Relaxed structures from a DFT study of interstitial C in MgO (Fm-3m)

They can include metastable forms and reference structures, such as a clean host or a free molecule. Learned potentials proposed many of the starting structures, and made any amorphous part.

A periodic cell (CMg39O39, atomic moments summing to 1.3 μB), relaxed in r2SCAN:
79
Lattice="-6.306 4.204 6.306 -6.306 -6.306 4.204 6.306 4.204 6.306" pbc="T T T"
O -2.116 -2.089 2.088
Mg -2.126 0.003 2.089
O -0.015 0.014 2.091
Mg -4.247 -4.161 4.014
O -4.225 -2.018 4.115
Mg -2.128 -2.089 4.191
Mg -4.215 0.036 4.16
O -2.11 0.022 4.187
Mg 0 0.012 4.188
O -4.216 2.115 4.197
Mg -2.127 2.12 4.208
O -0.02 2.118 4.192
Mg 2.086 2.121 4.357
C -4.474 -3.943 6.052
Mg -6.502 -4.155 6.26
O -2.109 -2.091 6.288
O -6.398 -2.01 6.28
Mg -4.25 -1.908 6.256
Mg -6.35 0.042 6.282
Mg -2.105 0.02 6.284
O -0.021 0.016 6.291
O -4.221 0.058 6.282
O -6.294 2.124 6.317
Mg -4.21 2.114 6.285
O -2.115 2.109 6.286
Mg -0.027 2.12 6.299
O 2.089 2.12 6.326
O -8.425 -2.089 8.395
Mg -6.317 -2.089 8.375
O -4.213 -2.085 8.392
Mg -2.109 -2.101 8.393
Mg -8.409 0.011 8.387
O -6.317 0.017 8.386
Mg -4.219 0.018 8.396
O -2.134 0.007 8.372
Mg -0.041 0.01 8.367
Mg -6.334 2.107 8.401
O -4.217 2.076 8.397
Mg -2.087 2.095 8.394
O 0.002 2.096 8.379
Mg 2.087 2.139 8.371
Mg -4.218 4.046 8.394
O -2.015 4.124 8.376
Mg 0.011 4.188 8.389
O 2.092 4.231 8.383
O -3.701 5.823 8.884
O -0.085 0.022 10.422
O -10.521 -2.09 10.501
Mg -8.417 -2.088 10.508
O -6.306 -2.088 10.48
Mg -4.215 -2.073 10.503
O -2.119 -2.084 10.507
Mg -0.015 -2.07 10.496
O -8.416 0.013 10.496
Mg -6.305 0.011 10.473
O -4.215 0.011 10.491
Mg -2.136 0.012 10.466
O -6.33 2.104 10.492
Mg -4.222 2.095 10.522
O -2.129 2.107 10.496
Mg -0.026 2.126 10.485
Mg -2.118 4.23 10.482
O -0.001 4.233 10.494
Mg 0.007 6.331 10.525
O -4.232 4.129 10.583
O -2.019 6.34 10.586
Mg -8.234 0.019 12.59
O -6.269 0.013 12.592
Mg -4.214 0.013 12.598
O -2.158 0.019 12.602
Mg -6.301 2.131 12.591
O -4.214 2.095 12.615
Mg -2.141 2.148 12.591
Mg -4.218 4.197 12.61
O -2.122 4.229 12.608
Mg -2.086 6.327 12.617
O -6.306 2.123 14.691
Mg -4.215 2.101 14.696
O -4.216 4.216 14.66

A periodic cell (CMg39O39, charge +4), relaxed in HSE06:
79
Lattice="-6.306 4.204 6.306 -6.306 -6.306 4.204 6.306 4.204 6.306" pbc="T T T"
O -2.101 -2.107 2.098
Mg -2.148 -0.044 2.109
O -0.006 -0.03 2.103
O 0.248 2.344 3.958
Mg -4.214 -4.203 4.096
O -4.197 -2.113 4.174
Mg -2.055 -2.118 4.16
Mg 0.012 -0.11 4.191
Mg -4.212 0.039 4.164
O -2.065 0.036 4.195
O -4.221 2.11 4.208
Mg -2.216 2.114 4.193
Mg 2.337 1.87 4.418
Mg -6.539 -4.426 6.076
Mg -3.97 -1.882 6.084
O -2.058 -2.107 6.297
O -4.199 0.033 6.297
Mg -6.293 0.101 6.309
Mg -2.044 0.061 6.283
O 0.017 0.05 6.251
O -6.295 2.116 6.306
Mg -4.196 2.125 6.295
O -2.062 2.132 6.266
O 2.109 2.102 6.326
O -0.004 4.202 6.337
Mg 0.014 2.121 6.402
Mg -2.159 4.217 6.367
Mg 2.091 4.191 6.408
O -4.444 -3.971 6.55
O -6.058 -2.359 6.543
C -5.251 -3.16 7.352
O -4.444 -2.352 8.154
O -8.449 -2.105 8.404
Mg -1.988 -2.114 8.385
Mg -8.454 0.033 8.393
O -6.311 0.019 8.397
O -2.141 -0.04 8.368
Mg -0.007 -0.011 8.375
Mg -4.217 0.094 8.378
Mg -6.313 2.097 8.403
O -4.19 2.098 8.404
Mg -2.101 2.096 8.403
O -0.013 2.097 8.405
Mg 2.11 2.096 8.403
Mg -4.216 4.102 8.429
O -2.14 4.232 8.439
Mg -0.007 4.204 8.431
O 2.091 4.195 8.423
Mg -6.537 -1.891 8.627
O -4.219 -0.056 10.448
Mg -2.159 -0.023 10.44
Mg 0.013 2.072 10.407
O -2.139 -2.112 10.464
O -8.443 0 10.546
Mg -6.296 0.029 10.548
O -0.003 -0.01 10.468
O -6.294 2.078 10.501
Mg -4.197 2.067 10.512
O -2.062 2.062 10.541
Mg -2.044 4.133 10.524
O -4.199 4.16 10.511
O -2.057 6.3 10.51
Mg 0.028 6.298 10.51
O -10.526 -2.058 10.562
O 0.017 4.143 10.555
Mg -8.295 0 12.626
O -6.288 -0.016 12.62
Mg -4.23 -0.009 12.603
O -2.145 -0.009 12.607
Mg -6.279 2.099 12.602
O -4.221 2.084 12.599
Mg -2.216 2.079 12.614
Mg -4.211 4.155 12.645
O -2.063 4.157 12.613
Mg -2.055 6.311 12.648
Mg 0.008 8.368 12.564
O -6.288 2.107 14.696
Mg -4.23 2.101 14.714
O -4.215 4.203 14.693

A periodic cell (CMg39O39, charge +2), relaxed in HSE06:
79
Lattice="-6.306 4.204 6.306 -6.306 -6.306 4.204 6.306 4.204 6.306" pbc="T T T"
O -2.099 -2.11 2.118
Mg -2.158 -0.042 2.109
O 0.022 0.039 2.102
Mg -4.17 -4.212 3.965
Mg -6.306 -6.288 4.215
Mg -2.081 -2.105 4.211
Mg -4.209 0.026 4.189
O -2.11 0.006 4.2
Mg 0 0.015 4.187
O -4.214 2.118 4.229
O 0.011 2.107 4.177
O -4.196 -2.162 4.259
Mg -2.16 2.109 4.251
Mg 2.14 2.107 4.445
O -3.714 -4.293 6.33
Mg -6.748 -4.175 6.297
C -4.843 -4.202 6.307
O -6.318 -2.106 6.303
O -2.095 -2.115 6.302
Mg -4.176 -1.865 6.299
Mg -6.324 0.026 6.299
Mg -2.07 0.027 6.296
O 0.007 0.02 6.287
O -4.197 0.053 6.298
O -6.299 2.123 6.327
Mg -4.204 2.099 6.302
O -2.1 2.115 6.316
Mg -0.015 2.11 6.33
O 0.013 4.198 6.301
Mg 2.098 4.219 6.331
O 4.196 4.209 6.313
O 2.108 2.11 6.361
O -4.195 -2.153 8.349
O -8.414 -2.104 8.402
Mg -6.307 -2.113 8.397
Mg -2.081 -2.109 8.403
Mg -8.378 -0.006 8.383
O -6.301 -0.016 8.39
Mg -4.206 0.004 8.409
O -2.104 -0.015 8.392
Mg -0.018 -0.006 8.383
O -4.198 2.046 8.413
Mg -6.32 2.077 8.415
Mg -2.067 2.075 8.415
O 0.009 2.082 8.425
Mg 2.102 2.106 8.405
Mg -4.162 3.96 8.414
O -2.078 4.201 8.41
Mg 0.032 4.163 8.416
O 2.092 4.178 8.425
Mg -8.387 -2.096 10.513
O -8.395 -0.003 10.519
Mg -6.273 -0.007 10.468
O -4.215 -0.017 10.484
Mg -2.163 -0.006 10.458
O 0.002 0.002 10.527
O -6.293 2.109 10.501
Mg -4.205 2.08 10.526
O -2.109 2.095 10.513
Mg -0.002 2.096 10.522
Mg -2.082 4.208 10.503
O 0.012 4.203 10.517
O -4.194 4.252 10.468
O -2.085 6.31 10.504
O -10.5 -2.057 10.559
Mg 0.032 6.316 10.552
Mg -8.09 0.008 12.609
O -6.211 0.002 12.61
Mg -4.232 0.001 12.612
O -2.271 0.001 12.612
Mg -6.274 2.145 12.603
O -4.216 2.128 12.597
Mg -2.166 2.161 12.606
Mg -4.203 4.202 12.615
O -2.102 4.223 12.599
Mg -2.069 6.318 12.639
O -6.293 2.111 14.716
Mg -4.205 2.086 14.691
O -4.199 4.2 14.66

A periodic cell (CMg39O39, charge +1, net moment 1 μB), relaxed in HSE06:
79
Lattice="-6.306 4.204 6.306 -6.306 -6.306 4.204 6.306 4.204 6.306" pbc="T T T"
Mg -0.005 0.005 0.008
O -2.111 -2.11 2.112
Mg -2.131 -0.03 2.105
O -0.004 0.001 2.103
Mg -4.191 -4.222 4.013
O -4.201 -2.111 4.211
Mg -2.099 -2.106 4.213
Mg -4.21 0.033 4.177
O -2.11 0.005 4.202
Mg -0.003 0.003 4.191
O -4.209 2.111 4.21
Mg -2.134 2.11 4.231
O 0.008 2.104 4.189
Mg 2.121 2.088 4.392
Mg -6.588 -4.194 6.299
C -4.587 -3.831 6.295
O -2.101 -2.101 6.302
O -6.409 -2.005 6.304
Mg -4.215 -1.829 6.296
Mg -6.353 0.037 6.299
Mg -2.072 0.026 6.298
O 0.005 0.011 6.294
O -4.202 0.077 6.299
O -6.309 2.117 6.318
Mg -4.204 2.103 6.294
O -2.095 2.102 6.304
Mg -0.011 2.11 6.321
O 2.101 2.111 6.339
O -4.203 4.208 6.318
Mg -2.085 4.196 6.322
O -8.421 -2.102 8.415
Mg -6.315 -2.1 8.384
O -4.203 -2.113 8.389
Mg -2.098 -2.106 8.398
Mg -8.392 -0.006 8.393
O -6.309 0.003 8.405
Mg -4.209 0.015 8.422
O -2.104 -0.009 8.397
Mg -0.013 -0.005 8.391
O -4.208 2.045 8.415
Mg -6.336 2.082 8.416
Mg -2.064 2.078 8.413
O 0.022 2.072 8.418
Mg 2.1 2.107 8.401
Mg -4.215 3.967 8.413
O -2.015 4.123 8.408
Mg 0.028 4.164 8.411
O 2.101 4.194 8.411
O -6.292 -2.104 10.499
Mg -4.209 -2.084 10.523
O -2.11 -2.099 10.511
O -8.409 -0.005 10.517
Mg -6.288 -0.007 10.482
O -4.211 -0.006 10.5
Mg -2.138 -0.004 10.48
O -0.001 -0.004 10.513
O -6.303 2.1 10.51
Mg -4.204 2.083 10.534
O -2.112 2.086 10.508
Mg -0.006 2.104 10.533
O -4.206 4.2 10.51
Mg -2.091 4.195 10.492
O 0.012 4.216 10.51
O -2.091 6.31 10.512
Mg 0.019 6.313 10.536
Mg -8.16 0.012 12.611
O -6.239 0.005 12.609
Mg -4.21 0.002 12.611
O -2.186 -0.003 12.613
Mg -6.284 2.133 12.606
O -4.211 2.111 12.61
Mg -2.142 2.151 12.608
Mg -4.206 4.196 12.617
O -2.129 4.238 12.604
Mg -2.088 6.316 12.627
O -10.038 -0.462 12.669
O -6.301 2.107 14.712
Mg -4.204 2.081 14.699
O -4.202 4.194 14.679

A periodic cell (CMg39O39, net moment 2 μB), relaxed in HSE06:
79
Lattice="-6.306 4.204 6.306 -6.306 -6.306 4.204 6.306 4.204 6.306" pbc="T T T"
Mg -0.007 -0.001 0.011
O -2.12 -2.157 2.126
Mg -2.154 -0.191 2.149
O -0.016 -0.014 2.115
Mg -4.2 -4.227 4.184
O -4.216 -2.13 4.22
Mg -2.124 -2.142 4.249
Mg -4.232 -0.025 4.224
Mg -0.031 -0.011 4.213
O -0.009 2.091 4.222
Mg 2.098 2.089 4.237
O -2.126 -0.088 4.289
O -4.294 2.077 4.291
Mg -2.147 2.059 4.402
Mg -6.142 -4.226 6.329
O -4.176 -4.222 6.322
Mg -4.201 -2.093 6.321
O -2.116 -2.137 6.335
O -6.235 -2.034 6.333
Mg -6.299 0.003 6.318
O -4.209 0.001 6.331
Mg -2.12 -0.041 6.335
O -0.014 -0.013 6.315
O -6.346 2.093 6.345
Mg -4.253 2.09 6.344
Mg -0.002 2.093 6.328
O 2.088 2.087 6.321
O -4.203 4.183 6.322
Mg -2.111 4.207 6.324
O -0.016 4.191 6.314
Mg 2.092 4.194 6.338
O 4.197 4.188 6.319
O -2.119 2.09 6.362
O -8.418 -2.113 8.421
Mg -6.316 -2.119 8.41
O -4.207 -2.122 8.434
Mg -2.117 -2.143 8.412
Mg -8.424 -0.011 8.427
O -6.329 -0.01 8.427
Mg -4.244 -0.023 8.408
O -2.124 -0.027 8.378
Mg 0.011 -0.026 8.397
Mg -6.312 2.079 8.432
O -4.228 2.082 8.42
Mg -2.119 2.107 8.407
O -0.026 2.068 8.408
Mg 2.056 2.058 8.429
O 2.01 4.114 8.432
Mg -4.21 4.172 8.422
O -2.124 4.207 8.4
Mg -0.044 4.155 8.426
Mg -2.129 -0.031 10.335
O 0.077 -0.033 10.428
O -2.137 2.172 10.433
O -8.422 -0.016 10.519
Mg -6.33 -0.017 10.508
O -4.221 -0.013 10.517
O -6.323 2.082 10.527
Mg -4.213 2.089 10.522
Mg -0.025 2.076 10.527
O -4.23 4.2 10.52
Mg -2.121 4.205 10.494
O -0.028 4.196 10.525
O -2.12 6.287 10.53
Mg -0.039 6.289 10.556
O -1.619 0.471 12.108
Mg -8.423 -0.019 12.624
O -6.365 -0.02 12.625
Mg -6.331 2.096 12.621
O -4.221 2.087 12.618
Mg -2.123 2.257 12.629
Mg -4.232 4.2 12.613
O -2.117 4.228 12.619
Mg -2.123 6.289 12.624
Mg -4.4 -0.05 12.655
C -2.359 -0.248 12.88
O -6.326 2.077 14.713
Mg -4.216 2.065 14.722
O -4.2 4.175 14.695

A periodic cell (CMg39O39, charge -1, net moment 1 μB), relaxed in HSE06:
79
Lattice="-6.306 4.204 6.306 -6.306 -6.306 4.204 6.306 4.204 6.306" pbc="T T T"
Mg -0.007 -0.001 0.011
O -2.125 -2.13 2.128
Mg -2.183 -0.111 2.135
O 0 -0.022 2.121
Mg -4.199 -4.231 4.195
O -4.222 -2.137 4.233
Mg -2.125 -2.128 4.24
Mg -4.244 -0.039 4.229
Mg -0.036 -0.01 4.219
Mg 2.099 2.091 4.241
O -2.132 -0.087 4.289
O -4.292 2.068 4.284
Mg -2.128 2.082 4.341
O 0.04 2.094 4.272
O -4.198 -4.223 6.331
Mg -4.207 -2.101 6.325
O -2.115 -2.139 6.333
Mg -6.306 0.001 6.321
O -4.202 0.004 6.333
Mg -2.12 -0.032 6.335
O -0.018 -0.022 6.322
O -6.342 2.091 6.336
Mg -4.24 2.086 6.332
O -2.114 2.087 6.344
Mg -0.005 2.084 6.334
O 2.092 2.077 6.332
O 4.184 4.141 6.277
O -4.198 4.168 6.322
Mg -2.114 4.206 6.324
O -0.021 4.189 6.323
Mg 2.068 4.171 6.342
Mg -6.213 -4.233 6.385
O -6.2 -1.997 6.401
Mg -2.113 -2.152 8.403
Mg -6.309 -2.108 8.43
O -4.198 -2.119 8.442
Mg -8.419 0.007 8.436
O -6.33 0.012 8.436
Mg -4.249 -0.016 8.401
O -2.13 -0.038 8.393
Mg 0.009 -0.034 8.401
Mg -6.321 2.096 8.431
O -4.24 2.086 8.403
Mg -2.127 2.1 8.4
O -0.041 2.057 8.409
Mg 2.043 2.053 8.448
Mg -0.046 4.145 8.442
O 1.985 4.086 8.439
Mg -4.21 4.177 8.422
O -2.123 4.224 8.383
O -8.415 -2.052 8.475
Mg -2.212 -0.12 10.376
O 0.142 -0.09 10.376
O -2.187 2.247 10.364
O -8.42 0 10.531
Mg -6.326 -0.014 10.518
O -4.258 -0.022 10.482
O -6.319 2.087 10.531
Mg -4.199 2.095 10.52
O -4.24 4.212 10.524
Mg -2.125 4.207 10.5
O -0.035 4.185 10.534
O -2.12 6.278 10.519
Mg -0.029 6.279 10.54
Mg -0.11 1.994 10.59
O -1.531 0.587 11.921
Mg -4.316 -0.083 12.647
Mg -8.425 -0.019 12.62
O -6.342 -0.025 12.623
Mg -6.315 2.083 12.621
O -4.228 2.099 12.623
Mg -4.227 4.194 12.617
O -2.118 4.21 12.628
Mg -2.121 6.281 12.63
Mg -2.136 2.194 12.707
C -2.262 -0.162 12.827
O -6.325 2.06 14.702
Mg -4.218 2.064 14.728
O -4.186 4.18 14.69

A periodic cell (CMg39O39, charge -2), relaxed in HSE06:
79
Lattice="-6.306 4.204 6.306 -6.306 -6.306 4.204 6.306 4.204 6.306" pbc="T T T"
O -2.134 -2.061 2.068
O -0.087 -0.057 2.117
Mg -2.124 0.011 2.114
O -4.216 -2.026 4.14
Mg -4.323 -4.089 4.17
Mg -2.102 -2.088 4.199
Mg -4.212 0.007 4.205
O -2.12 0.019 4.215
Mg -0.021 0.044 4.225
O -4.22 2.061 4.17
Mg -2.139 2.145 4.257
O -0.098 2.14 4.297
Mg 2.071 2.13 4.252
O -4.36 4.011 6.123
Mg -6.359 -4.181 6.334
Mg -4.233 -2.057 6.33
O -6.397 -2.026 6.34
O -2.052 -2.016 6.311
Mg -6.327 0.01 6.321
O -4.209 0.014 6.313
Mg -2.114 0.025 6.314
O -0.013 0.032 6.324
O -6.346 2.072 6.326
Mg -4.232 2.087 6.312
O -2.145 2.102 6.344
O 2.08 2.127 6.319
Mg -0.06 2.152 6.34
Mg 6.29 4.199 6.306
C -4.313 -4.102 6.411
O -8.448 -2.077 8.423
Mg -6.349 -2.076 8.449
Mg -2.139 -2.081 8.42
Mg -8.411 0.019 8.397
O -6.28 0.027 8.383
Mg -4.224 0.026 8.423
O -2.135 0.02 8.417
Mg -0.031 0.001 8.402
Mg -6.342 2.098 8.421
O -4.229 2.107 8.441
Mg -2.102 2.092 8.439
O 0.026 2.068 8.417
Mg 2.091 2.121 8.397
Mg 0.002 4.196 8.437
O 2.087 4.225 8.398
O -4.235 -2.012 8.498
Mg -4.32 4.174 8.524
O -1.924 4.016 8.568
O -8.224 0.156 10.319
O -0.085 0.004 10.449
O -6.323 -2.07 10.547
Mg -4.232 -2.074 10.527
O -2.127 -2.079 10.519
Mg -6.302 0.025 10.509
O -4.218 0.031 10.543
Mg -2.122 0.008 10.525
Mg -4.212 2.11 10.546
Mg -0.024 2.114 10.539
O -6.283 2.151 10.527
Mg -2.104 4.203 10.529
Mg 0.004 6.313 10.543
O -2.124 2.072 10.568
O -4.217 4.154 10.6
O 0.022 4.21 10.557
O -2.047 6.322 10.591
Mg -8.573 -1.939 10.673
O -9.743 -0.761 11.845
O -6.314 0.023 12.636
Mg -4.224 0.006 12.628
O -2.13 0.006 12.634
Mg -6.313 2.135 12.614
O -4.225 2.103 12.643
Mg -2.128 2.118 12.642
Mg -4.227 4.224 12.635
O -2.138 4.223 12.631
Mg -2.114 6.325 12.624
Mg -8.378 0.119 12.732
O -6.354 2.114 14.687
Mg -4.233 2.094 14.709
O -4.229 4.217 14.713

A periodic cell (CMg39O39, charge +3, net moment 1 μB), relaxed in HSE06:
79
Lattice="-6.306 4.204 6.306 -6.306 -6.306 4.204 6.306 4.204 6.306" pbc="T T T"
O -2.111 -2.084 2.081
Mg -2.118 -0.013 2.097
O -0.001 -0.024 2.111
O 0.135 2.44 4.082
Mg -4.178 -4.24 4.16
O -4.203 -2.115 4.174
Mg -2.066 -2.117 4.157
Mg 0.011 -0.132 4.197
Mg -4.2 0 4.187
O -2.056 0.026 4.192
Mg 2.293 1.906 4.216
O -4.217 2.081 4.196
Mg -2.195 2.111 4.187
Mg -6.329 -4.384 6.122
Mg -4.012 -2.083 6.118
O -4.124 -4.288 6.228
O -2.067 -2.111 6.304
O -4.201 -0.041 6.302
Mg -2.073 0.02 6.285
O 0.012 0.039 6.251
Mg -6.29 0.077 6.319
O -6.301 2.106 6.295
Mg -4.2 2.097 6.288
O -2.068 2.106 6.263
O 2.102 2.105 6.254
O -4.219 4.179 6.298
Mg 0.014 2.12 6.372
Mg -2.181 4.186 6.387
O -0.017 4.218 6.384
Mg 2.088 4.189 6.382
O -6.174 -2.223 6.639
C -5.45 -2.932 7.575
O -4.531 -2.205 8.297
O -8.495 -2.093 8.416
Mg -1.969 -2.111 8.387
O -2.131 -0.044 8.381
Mg 0.011 -0.007 8.378
Mg -8.488 0.076 8.384
O -6.324 0.076 8.413
Mg -4.218 0.071 8.383
Mg -6.305 2.112 8.395
O -4.184 2.094 8.397
Mg -2.097 2.082 8.397
O 0.003 2.086 8.386
Mg 2.108 2.1 8.389
Mg -4.184 4.157 8.393
O -2.089 4.167 8.438
Mg -0.005 4.204 8.435
O 2.102 4.194 8.415
Mg -6.658 -1.764 8.747
Mg 0.016 2.072 10.38
O -2.13 -2.11 10.456
O -8.383 -0.016 10.479
O -4.207 -0.042 10.471
Mg -2.119 -0.024 10.477
O 0.005 0 10.477
O -6.296 2.082 10.51
Mg -4.186 2.075 10.502
O -2.054 2.062 10.544
Mg -2.051 4.137 10.521
O -4.207 4.164 10.503
O -2.068 6.307 10.503
Mg 0.021 6.287 10.502
Mg -6.291 0.061 10.585
O 0.017 4.136 10.556
Mg -8.367 -0.037 12.59
O -6.296 -0.012 12.63
Mg -4.212 -0.018 12.609
O -2.066 -0.004 12.613
Mg -6.284 2.092 12.611
O -4.216 2.079 12.595
Mg -2.194 2.075 12.625
Mg -4.21 4.18 12.609
O -2.071 4.162 12.611
Mg -2.084 6.311 12.608
Mg 0.015 8.369 12.571
O -6.28 2.107 14.696
Mg -4.231 2.098 14.712
O -4.219 4.213 14.686

A periodic cell (CMg39O39, charge +3, net moment 1 μB), relaxed in HSE06:
79
Lattice="-6.306 4.204 6.306 -6.306 -6.306 4.204 6.306 4.204 6.306" pbc="T T T"
O -2.101 -2.107 2.097
Mg -2.147 -0.045 2.109
O -0.006 -0.033 2.101
O 0.248 2.343 3.959
Mg -4.215 -4.204 4.1
O -4.196 -2.111 4.171
Mg -2.055 -2.119 4.159
Mg 0.011 -0.105 4.195
Mg -4.212 0.038 4.162
O -2.072 0.027 4.195
O -4.217 2.109 4.206
Mg -2.207 2.112 4.195
Mg 2.338 1.871 4.42
Mg -6.54 -4.427 6.078
Mg -3.969 -1.882 6.082
O -2.053 -2.104 6.296
O -4.196 0.033 6.294
O 0.017 0.042 6.262
Mg -6.295 0.095 6.306
Mg -2.043 0.061 6.284
O -6.295 2.113 6.304
Mg -4.198 2.122 6.296
O -2.069 2.13 6.273
O 2.111 2.101 6.331
O -0.006 4.207 6.339
Mg 0.012 2.12 6.396
Mg -2.159 4.216 6.368
Mg 2.092 4.193 6.402
O -4.445 -3.972 6.55
O -6.057 -2.357 6.541
C -5.25 -3.16 7.352
O -4.445 -2.349 8.155
O -8.455 -2.102 8.406
Mg -1.996 -2.113 8.388
Mg -8.453 0.034 8.392
O -6.311 0.022 8.4
O -2.133 -0.035 8.37
Mg -0.004 -0.012 8.38
Mg -4.213 0.091 8.38
Mg -6.311 2.097 8.404
O -4.193 2.096 8.404
Mg -2.102 2.097 8.403
O -0.01 2.096 8.403
Mg 2.107 2.096 8.404
Mg -4.213 4.102 8.427
O -2.133 4.228 8.438
Mg -0.004 4.205 8.428
O 2.094 4.196 8.419
Mg -6.539 -1.89 8.626
Mg -2.16 -0.023 10.439
Mg 0.012 2.073 10.41
O -2.133 -2.113 10.472
O -8.439 0 10.539
Mg -6.298 0.032 10.548
O -4.221 -0.046 10.458
O -0.007 -0.014 10.467
O -6.295 2.081 10.503
Mg -4.198 2.073 10.511
O -2.07 2.062 10.534
Mg -2.043 4.132 10.523
O -4.196 4.16 10.513
O 0.017 4.152 10.545
O -2.052 6.297 10.511
Mg 0.03 6.297 10.508
O -10.526 -2.066 10.553
Mg -8.302 0 12.623
O -6.291 -0.011 12.619
Mg -4.232 -0.009 12.604
O -2.15 -0.011 12.605
Mg -6.277 2.101 12.604
O -4.218 2.084 12.601
Mg -2.207 2.082 12.612
Mg -4.212 4.155 12.645
O -2.072 4.166 12.613
Mg -2.055 6.312 12.648
Mg 0.009 8.365 12.565
O -6.291 2.102 14.698
Mg -4.232 2.099 14.713
O -4.212 4.201 14.693

A periodic cell (CMg39O39, charge +4), relaxed in DD-RSH-CAM:
79
Lattice="-6.306 4.204 6.306 -6.306 -6.306 4.204 6.306 4.204 6.306" pbc="T T T"
O -2.101 -2.107 2.098
Mg -2.148 -0.044 2.112
O -0.007 -0.029 2.101
O 0.255 2.351 3.949
Mg -4.216 -4.199 4.082
O -4.195 -2.111 4.176
Mg -2.054 -2.122 4.161
Mg 0.013 -0.122 4.19
Mg -4.213 0.039 4.167
O -2.061 0.039 4.194
O -4.229 2.112 4.21
Mg -2.229 2.117 4.191
Mg 2.333 1.872 4.415
Mg -6.535 -4.423 6.077
Mg -3.974 -1.882 6.088
O -2.061 -2.106 6.297
O -4.2 0.034 6.298
Mg -6.294 0.113 6.311
Mg -2.043 0.062 6.281
O 0.017 0.051 6.251
O -6.294 2.121 6.307
Mg -4.196 2.126 6.296
O -2.061 2.131 6.265
O 2.111 2.1 6.327
O -0.002 4.202 6.339
Mg 0.015 2.123 6.41
Mg -2.159 4.218 6.368
Mg 2.091 4.189 6.419
O -6.05 -2.367 6.55
O -4.45 -3.964 6.557
C -5.251 -3.161 7.351
O -4.45 -2.359 8.146
O -8.447 -2.104 8.404
Mg -1.976 -2.116 8.383
Mg -8.453 0.033 8.39
O -6.312 0.018 8.399
O -2.141 -0.041 8.368
Mg -0.007 -0.011 8.376
Mg -4.217 0.104 8.378
Mg -6.315 2.097 8.404
O -4.19 2.097 8.404
Mg -2.102 2.098 8.404
O -0.013 2.097 8.403
Mg 2.113 2.096 8.405
Mg -4.218 4.092 8.43
O -2.141 4.235 8.438
Mg -0.007 4.205 8.432
O 2.091 4.194 8.427
Mg -6.533 -1.895 8.627
Mg -2.16 -0.025 10.438
Mg 0.016 2.07 10.396
O -2.142 -2.113 10.461
O -4.22 -0.056 10.45
O -8.448 0 10.55
Mg -6.297 0.026 10.548
O -0.004 -0.009 10.467
O -6.293 2.073 10.5
Mg -4.196 2.07 10.511
O -2.061 2.061 10.542
Mg -2.043 4.131 10.526
O -4.199 4.16 10.51
O -2.06 6.299 10.511
Mg 0.022 6.299 10.512
O -10.525 -2.056 10.561
O 0.017 4.143 10.557
Mg -8.282 0.003 12.629
O -6.28 -0.016 12.622
Mg -4.225 -0.012 12.606
O -2.141 -0.009 12.606
Mg -6.284 2.098 12.6
O -4.23 2.081 12.598
Mg -2.23 2.076 12.616
Mg -4.213 4.154 12.64
O -2.062 4.154 12.614
Mg -2.054 6.314 12.647
Mg 0.01 8.371 12.564
O -6.281 2.107 14.695
Mg -4.225 2.104 14.711
O -4.214 4.203 14.685

A periodic cell (CMg39O39, charge +3, net moment 1 μB), relaxed in DD-RSH-CAM:
79
Lattice="-6.306 4.204 6.306 -6.306 -6.306 4.204 6.306 4.204 6.306" pbc="T T T"
O -2.1 -2.107 2.098
Mg -2.149 -0.044 2.111
O -0.008 -0.034 2.101
O 0.256 2.352 3.95
Mg -4.213 -4.203 4.092
O -4.196 -2.112 4.17
Mg -2.055 -2.121 4.161
Mg 0.011 -0.114 4.193
Mg -4.213 0.036 4.164
O -2.069 0.031 4.194
O -4.228 2.108 4.205
Mg -2.222 2.115 4.193
Mg 2.333 1.87 4.417
Mg -6.535 -4.424 6.078
Mg -3.974 -1.882 6.085
O -2.057 -2.104 6.295
O -4.198 0.037 6.294
O 0.018 0.042 6.261
Mg -6.295 0.104 6.308
Mg -2.042 0.061 6.283
O -6.293 2.115 6.305
Mg -4.195 2.122 6.294
O -2.067 2.129 6.272
O 2.111 2.1 6.332
O -0.003 4.207 6.343
Mg 0.013 2.121 6.405
Mg -2.16 4.218 6.367
Mg 2.093 4.192 6.411
O -4.45 -3.963 6.559
O -6.05 -2.367 6.55
C -5.25 -3.161 7.352
O -4.451 -2.358 8.145
O -8.451 -2.102 8.406
Mg -1.981 -2.115 8.384
Mg -8.454 0.033 8.39
O -6.313 0.023 8.4
O -2.137 -0.036 8.371
Mg -0.008 -0.013 8.378
Mg -4.216 0.1 8.379
Mg -6.314 2.097 8.404
O -4.194 2.097 8.403
Mg -2.1 2.097 8.404
O -0.007 2.097 8.404
Mg 2.113 2.096 8.404
Mg -4.216 4.096 8.429
O -2.136 4.229 8.436
Mg -0.008 4.206 8.429
O 2.09 4.195 8.422
Mg -6.534 -1.893 8.626
Mg -2.16 -0.025 10.439
Mg 0.013 2.072 10.403
O -2.136 -2.114 10.468
O -8.441 0.001 10.543
Mg -6.296 0.03 10.547
O -4.22 -0.047 10.457
O -0.003 -0.014 10.464
O -6.293 2.079 10.502
Mg -4.196 2.071 10.513
O -2.067 2.064 10.535
Mg -2.042 4.132 10.524
O -4.198 4.156 10.513
O 0.018 4.151 10.546
O -2.057 6.297 10.512
Mg 0.021 6.297 10.51
O -10.526 -2.066 10.553
Mg -8.288 0.002 12.627
O -6.281 -0.011 12.619
Mg -4.224 -0.009 12.604
O -2.145 -0.012 12.605
Mg -6.285 2.1 12.603
O -4.227 2.085 12.602
Mg -2.222 2.078 12.614
Mg -4.212 4.157 12.644
O -2.069 4.162 12.614
Mg -2.055 6.314 12.646
Mg 0.01 8.367 12.566
O -6.281 2.102 14.698
Mg -4.224 2.101 14.713
O -4.216 4.202 14.692
